Tetragonal Ba3HfPb2O9 from first principles

Ba3HfPb2O9 was derived from Ba3HfTi2O9 (P4mm; itself made from BaTiO3 by substitution) by replacing Ti by Pb.

How was it computed?
We optimised the atoms and lattice with plane-wave PBE in VASP, keeping the symmetry. For comparison we relaxed it with the machine-learned potential MACE-MPA-0.

Computing times, on virtual CPUs of a shared server
Method | k-points | One run
PBE (VASP) | 8×8×3 | 2.7 min on 6 CPUs
LAK (VASP) | 8×8×3 | 10 min on 4 CPUs
MACE-MPA-0 | n/a | under 1 s on 1 CPU
One run is the wall time to compute the 15-atom cell from scratch, at fixed geometry with those k-points, plus any analysis of its bands, orbitals and charges, which differs between methods.

The density of states is a broadened average over interpolated bands, and can be 20% or more from the value at the Fermi level itself. The orbitals' densities at the program's own Fermi level add up to more than the PBE density of states. Two such values in three are over 10% too low, and some by half. A review of the runs doubts the density of states, as the average over energy may be centred away from the program's own Fermi level.

Where are the atoms?
{"space_group": "P4/mmm (No. 123)", "abc_angstrom": [4.299, 4.299, 12.902], "angles": [90, 90, 90], "sites": [["O", "4i", 0, 0.5, 0.1709], ["O", "1a", 0, 0, 0], ["O", "2g", 0, 0, 0.3408], ["O", "2e", 0, 0.5, 0.5], ["Pb", "2g", 0, 0, 0.17], ["Ba", "1c", 0.5, 0.5, 0], ["Ba", "2h", 0.5, 0.5, 0.3364], ["Hf", "1b", 0, 0, 0.5]]}

What does the calculation predict?
Formation energy (eV/atom): PBE gives −2.230, MACE-MPA-0 gives −2.389
Volume per atom (Å³): PBE gives 15.90, MACE-MPA-0 gives 15.88
Bulk modulus (GPa): MACE-MPA-0 gives 118
Density of states within 0.4 eV of E_F (states/eV per atom): PBE gives 0.08

It has no band gap in PBE, and the states at the Fermi level are mainly O p and Pb s.

What is known of its stability?
At 0 K, MACE-MPA-0 finds it unstable, with imaginary vibration in a supercell of 60 atoms (down to 146i cm⁻¹).